Crystal record: Cs2LaLuS4 (P-3m1)

The starting structure is a calculated one from the Open Quantum Materials Database.

We optimised the atoms and lattice with plane-wave r2SCAN in our DFT code, keeping the symmetry. For comparison we relaxed it with the hybrid HSE06 (our DFT code), PBEsol (our DFT code) and the machine-learned potential SevenNet-0.

Computing times, on virtual CPUs of a shared AMD EPYC server
Method | k-points | One run
r2SCAN (our DFT code) | 7×7×2 | 32 s on 1 CPU
PBEsol (our DFT code) | 7×7×2 | 17 s on 1 CPU
r2SCAN+D3(BJ) (our DFT code) | 7×7×2 | 14 s on 1 CPU
RS-DDH (VASP) | 4×4×1 | not given
HSE06 (our DFT code) | 4×4×1 | 31 s on 1 CPU
SevenNet-0 | n/a | under 1 s on 1 CPU
One run is the wall time to compute the 8-atom cell from scratch, at fixed geometry with those k-points, plus any analysis of its bands, orbitals and charges, which differs between methods. One run of RS-DDH (VASP) leaves out the run for its permittivity. Semilocal runs correct the energies, forces and stresses of HSE06 (our DFT code) for a coarse k-mesh, and a single run's time leaves them out.

The formation energy's elemental references include the S8 molecule. The HSE06 k-mesh is coarse, which can put its gap about 0.05 eV off.

Trigonal, P-3m1 (No. 164), with a = 4.164 Å, c = 16.134 Å
S 2d (2/3, 1/3, 0.4148), 2d (2/3, 1/3, 0.0990)
Cs 2d (1/3, 2/3, 0.2567)
La 1a (0, 0, 0)
Lu 1b (0, 0, 1/2)

Cs has 6 S at 3.50 Å; La has 6 S at 2.89 Å; Lu has 6 S at 2.77 Å.

Property | r2SCAN | HSE06 | PBEsol | SevenNet-0
Band gap (eV) | 2.61 | 3.17 | 2.10 | n/a
Formation energy (eV/atom) | −2.130 | −2.015 | −1.868 | −1.839
Volume per atom (Å³) | 30.29 | 30.32 | 29.05 | 30.64
Mean static permittivity | 12.2 | n/a | 13.2 | n/a
Bulk modulus (GPa) | n/a | 41 | 43 | 35
Harmonic-mean electron mass (m_e) | 0.594 | 0.566 | 0.549 | n/a
Harmonic-mean hole mass (m_e) | 3.88 | 0.87 | 0.80 | n/a
Long-wavelength refractive index | 2.14 | n/a | 2.28 | n/a
Shear modulus (GPa) | n/a | 24 | 24 | 18
Debye temperature from elasticity (K) | n/a | 234 | 235 | 208
Highest TO phonon at Γ (cm⁻¹) | 280 | 280 | 274 | 252

In r2SCAN the gap is indirect; the valence edge is mainly S p.

At 0 K, r2SCAN finds no imaginary vibration at the zone centre.